Crystal record: Y3Ga2InN6 (Cm)

Y3Ga2InN6 was derived from Y3Sc2InN6 (Cm; itself made from ScN by substitution) by replacing Sc by Ga.

The geometry is from PBEsol (VASP, 520 eV cutoff) under symmetry constraints. Single-point runs followed with r2SCAN (GPAW). Values from the machine-learned potential MACE-MPA-0 follow a separate relaxation.

Computing times, on virtual CPUs of a shared server
Method | k-points | One run
PBEsol (VASP) | 7×4×7 | not given
r2SCAN (GPAW) | 7×4×7 | 20 min on 8 CPUs
MACE-MPA-0 | n/a | under 1 s on 1 CPU
One run is the wall time to compute the 12-atom cell from scratch, at fixed geometry with those k-points, plus any analysis of its bands, orbitals and charges, which differs between methods.

A machine-learned potential finds that this structure, once disturbed, distorts and gains at least 16 meV per atom. In PBEsol, the valence edge lies off the points of symmetry and was only roughly located, which at times puts the hole mass 10% or more off.

The crystal is monoclinic (Cm). Its primitive cell in fractional coordinates:
a, b, c = 3.277, 5.787, 8.508 Å; α, β, γ = 72.04°, 101.1°, 90°
N 0.0895 0.6149 0.179
N 0.5692 0.0923 0.1384
N 0.7458 0.254 0.4917
N 0.2448 0.7461 0.4897
N 0.4248 0.9177 0.8496
N 0.915 0.4363 0.8301
Ga 0.0093 0.9684 0.0186
Ga 0.6754 0.6305 0.3507
Y 0.1556 0.1657 0.3112
Y 0.3394 0.3287 0.6789
Y 0.8332 0.8373 0.6664
In 0.4978 0.508 0.9957

Y has 6 N at 2.27 to 2.48 Å; In has 6 N at 2.26 to 2.45 Å; Ga has 5 N at 2.06 to 2.24 Å.

Property | Method and value
Band gap (eV) | PBEsol gives 1.25, r2SCAN gives 1.74
Formation energy (eV/atom) | PBEsol gives −0.901, MACE-MPA-0 gives −0.761
Volume per atom (Å³) | PBEsol gives 12.52, MACE-MPA-0 gives 13.09
Harmonic-mean electron mass (m_e) | PBEsol gives 0.173
Harmonic-mean hole mass (m_e) | PBEsol gives 0.57

In PBEsol the gap is indirect; the valence edge is mainly N p.

At 0 K, MACE-MPA-0 finds it unstable, with imaginary vibration at the zone centre (down to 59i cm⁻¹).